Relaxed structures: Sr2RuO4

In Sr2RuO4, every O atom was replaced by S or Se. Each began in the structure of Sr2RuO4, and the atoms and the lattice relaxed within its symmetry.

Sr2RuO4 (I4/mmm), relaxed in OFR2 (VASP):
{"group": "I4/mmm", "cell": {"a": 3.841, "c": 12.755}, "sites": [["O", "4c", 0, 0.5, 0], ["O", "4e", 0, 0, 0.1627], ["Ru", "2a", 0, 0, 0], ["Sr", "4e", 0, 0, 0.3526]]}

Sr2RuO4 (I4/mmm), relaxed in LDA (SIESTA):
{"group": "I4/mmm", "cell": {"a": 3.801, "c": 12.574}, "sites": [["O", "4c", 0, 0.5, 0], ["O", "4e", 0, 0, 0.1629], ["Ru", "2a", 0, 0, 0], ["Sr", "4e", 0, 0, 0.3525]]}

Sr2RuS4 (I4/mmm), unstable to distortion according to a learned potential, relaxed in PBEsol (VASP):
{"group": "I4/mmm", "cell": {"a": 4.499, "c": 15.258}, "sites": [["Ru", "2a", 0, 0, 0], ["S", "4c", 0, 0.5, 0], ["S", "4e", 0, 0, 0.1641], ["Sr", "4e", 0, 0, 0.3539]]}

Sr2RuS4 (I4/mmm), unstable to distortion according to a learned potential, relaxed in OFR2 (VASP):
{"group": "I4/mmm", "cell": {"a": 4.519, "c": 15.307}, "sites": [["Ru", "2a", 0, 0, 0], ["S", "4c", 0, 0.5, 0], ["S", "4e", 0, 0, 0.1644], ["Sr", "4e", 0, 0, 0.3539]]}

Sr2RuS4 (I4/mmm), unstable to distortion according to a learned potential, relaxed in LDA (SIESTA):
{"group": "I4/mmm", "cell": {"a": 4.471, "c": 15.083}, "sites": [["Ru", "2a", 0, 0, 0], ["S", "4c", 0, 0.5, 0], ["S", "4e", 0, 0, 0.1646], ["Sr", "4e", 0, 0, 0.3538]]}

Sr2RuSe4 (I4/mmm), unstable to distortion according to a learned potential, relaxed in PBEsol (VASP):
{"group": "I4/mmm", "cell": {"a": 4.733, "c": 15.961}, "sites": [["Ru", "2a", 0, 0, 0], ["Se", "4c", 0, 0.5, 0], ["Se", "4e", 0, 0, 0.1646], ["Sr", "4e", 0, 0, 0.3535]]}

Sr2RuSe4 (I4/mmm), unstable to distortion according to a learned potential, relaxed in OFR2 (VASP):
{"group": "I4/mmm", "cell": {"a": 4.744, "c": 15.979}, "sites": [["Ru", "2a", 0, 0, 0], ["Se", "4c", 0, 0.5, 0], ["Se", "4e", 0, 0, 0.165], ["Sr", "4e", 0, 0, 0.3537]]}

Sr2RuSe4 (I4/mmm), unstable to distortion according to a learned potential, relaxed in LDA (SIESTA):
{"group": "I4/mmm", "cell": {"a": 4.716, "c": 15.732}, "sites": [["Ru", "2a", 0, 0, 0], ["Se", "4c", 0, 0.5, 0], ["Se", "4e", 0, 0, 0.1657], ["Sr", "4e", 0, 0, 0.354]]}
